Relaxed structures: Cd4GeSiO8

One point defect at a time was put into Cd4GeSiO8: O vacancy (next to 1 Si); Si-on-Cd antisite (site 1 of 2); Ge interstitial. The perfect cell has 28 atoms. Its lattice was held, and the atoms relaxed.

A neutral O vacancy (next to 1 Si) in Cd4GeSiO8 (P2/m), 28-atom cell, relaxed in r2SCAN (VASP):
27
Lattice="0 -5.9515 0 5.4895 -2.9757 -0.0204 -0.0377 2.9757 9.6378" pbc="T T T"
Ge 0.067 -5.951 0.036
Ge 0.008 -2.976 0.009
O 1.206 -4.429 0.459
O 1.206 -1.523 0.459
Cd 3.063 -4.441 1.635
Cd 3.063 -1.511 1.635
O 4.779 -5.951 1.743
O 4.812 -2.976 1.764
O 2.005 -5.951 3.048
Cd 0.268 -4.44 3.204
O 2.078 -2.976 3.245
Cd 0.268 -1.512 3.204
O 3.822 -4.578 4.416
O 3.822 -1.373 4.416
Si 2.647 -5.951 4.595
Si 2.711 -2.976 4.824
O 1.625 -4.573 5.254
O 1.625 -1.378 5.254
O 3.378 -2.976 6.378
Cd 5.076 -4.57 6.523
Cd 5.076 -1.382 6.523
Cd 2.46 -4.572 7.829
Cd 2.46 -1.379 7.829
O 0.572 0 7.865
O 0.836 -2.976 7.982
O 4.286 -4.481 9.227
O 4.286 -1.47 9.227

A neutral O vacancy (next to 1 Si) in Cd4GeSiO8 (P2/m), 28-atom cell, relaxed in PBEsol (VASP):
27
Lattice="0 -5.9412 0 5.4644 -2.9706 -0.0169 -0.0312 2.9706 9.6698" pbc="T T T"
Ge 0.062 -5.941 0.027
Ge 0.009 -2.971 0.004
O 1.219 -4.424 0.43
O 1.219 -1.517 0.43
Cd 3.046 -4.432 1.643
Cd 3.046 -1.509 1.643
O 4.765 -5.941 1.756
O 4.799 -2.971 1.776
O 2.007 -5.941 3.061
Cd 0.266 -4.433 3.218
Cd 0.266 -1.509 3.218
O 2.075 -2.971 3.25
O 3.822 -4.563 4.459
O 3.822 -1.378 4.459
Si 2.64 -5.941 4.627
Si 2.698 -2.971 4.851
O 1.614 -4.557 5.271
O 1.614 -1.384 5.271
O 3.36 -2.971 6.425
Cd 5.059 -4.558 6.54
Cd 5.059 -1.383 6.54
Cd 2.452 -4.563 7.867
Cd 2.452 -1.378 7.867
O 0.572 0 7.877
O 0.818 -2.971 7.984
O 4.257 -4.474 9.267
O 4.257 -1.467 9.267

A neutral Si-on-Cd antisite (site 1 of 2) in Cd4GeSiO8 (P2/m), 28-atom cell, relaxed in r2SCAN (VASP):
28
Lattice="0 -5.9515 0 5.4895 -2.9757 -0.0204 -0.0377 2.9757 9.6378" pbc="T T T"
Ge 0.066 -5.977 0.002
Ge 0.066 -2.951 0.002
O 1.197 -1.488 0.532
O 1.3 -4.464 0.784
Cd 3.371 -4.464 1.776
Cd 3.005 -1.488 1.817
O 5.011 -6.178 1.915
O 5.011 -2.749 1.915
Si 0.67 -4.464 2.414
O 1.642 -5.721 3.19
O 1.642 -3.207 3.19
Cd 0.182 -1.488 3.419
O 3.458 -1.488 4.09
O 3.622 -4.464 4.184
Si 2.584 -3.01 4.772
Si 2.584 0.035 4.772
O 1.473 -1.488 5.271
O 1.633 -4.464 5.392
Cd 5.156 -1.488 6.183
O 3.45 -2.94 6.281
O 3.45 -0.036 6.281
Cd 5.136 -4.464 6.562
Cd 2.463 -4.464 7.902
Cd 2.536 -1.488 7.852
O 0.754 -2.959 7.965
O 0.754 -0.016 7.965
O 4.372 -4.464 9.254
O 4.284 -1.488 9.344

A neutral Si-on-Cd antisite (site 1 of 2) in Cd4GeSiO8 (P2/m), 28-atom cell, relaxed in PBEsol (VASP):
28
Lattice="0 -5.9412 0 5.4644 -2.9706 -0.0169 -0.0312 2.9706 9.6698" pbc="T T T"
Ge 0.065 -5.964 -0.001
Ge 0.065 -2.948 -0.001
O 1.209 -1.485 0.524
O 1.298 -4.456 0.793
Cd 3.351 -4.456 1.79
Cd 2.983 -1.485 1.831
O 4.968 -6.16 1.932
O 4.968 -2.751 1.932
Si 0.65 -4.456 2.434
O 1.641 -5.722 3.195
O 1.641 -3.19 3.195
Cd 0.182 -1.485 3.431
O 3.464 -1.485 4.106
O 3.613 -4.456 4.197
Si 2.58 -3 4.786
Si 2.58 0.029 4.786
O 1.472 -1.485 5.283
O 1.624 -4.456 5.402
Cd 5.143 -1.485 6.218
O 3.447 -2.936 6.309
O 3.447 -0.034 6.309
Cd 5.126 -4.456 6.582
Cd 2.464 -4.456 7.928
Cd 2.539 -1.485 7.876
O 0.761 -2.952 7.984
O 0.761 -0.018 7.984
O 4.337 -4.456 9.294
O 4.252 -1.485 9.388

A neutral Ge interstitial in Cd4GeSiO8 (P2/m), 28-atom cell, relaxed in r2SCAN (VASP):
{"group": "C2", "cell": {"a": 10.979, "b": 5.951, "c": 11.055, "beta": 119.33}, "sites": [["Cd", "4c", 0.0521, 0.996, 0.1771], ["Cd", "4c", 0.0559, 0.4967, 0.1752], ["Cd", "4c", 0.1287, 0.0026, 0.679], ["Cd", "4c", 0.161, 0.5037, 0.7216], ["Ge", "2b", 0, 0.3474, 0.5], ["Ge", "4c", 0.2493, 0.2495, 0.0003], ["O", "4c", 0.0975, 0.2435, 0.8309], ["O", "4c", 0.0987, 0.9605, 0.4538], ["O", "4c", 0.1024, 0.7549, 0.8259], ["O", "4c", 0.147, 0.4985, 0.4676], ["O", "4c", 0.1646, 0.5029, 0.0471], ["O", "4c", 0.1647, 0.995, 0.0506], ["O", "4c", 0.2053, 0.7426, 0.328], ["O", "4c", 0.2147, 0.2497, 0.3308], ["Si", "4c", 0.2214, 0.7719, 0.4906]]}

A neutral Ge interstitial in Cd4GeSiO8 (P2/m), 28-atom cell, relaxed in PBEsol (VASP):
{"group": "C2", "cell": {"a": 10.929, "b": 5.941, "c": 11.077, "beta": 119.2}, "sites": [["Cd", "4c", 0.0526, 0.9952, 0.1759], ["Cd", "4c", 0.0574, 0.4969, 0.1748], ["Cd", "4c", 0.1238, 0.9996, 0.6763], ["Cd", "4c", 0.1602, 0.5001, 0.7221], ["Ge", "2b", 0, 0.3406, 0.5], ["Ge", "4c", 0.2489, 0.2495, 0.0007], ["O", "4c", 0.0961, 0.2425, 0.8299], ["O", "4c", 0.1019, 0.7555, 0.8242], ["O", "4c", 0.1108, 0.9771, 0.4572], ["O", "4c", 0.1392, 0.5001, 0.4635], ["O", "4c", 0.1626, 0.5036, 0.0449], ["O", "4c", 0.1639, 0.9944, 0.05], ["O", "4c", 0.2058, 0.7429, 0.3273], ["O", "4c", 0.2167, 0.2494, 0.3298], ["Si", "4c", 0.2281, 0.7646, 0.4933]]}
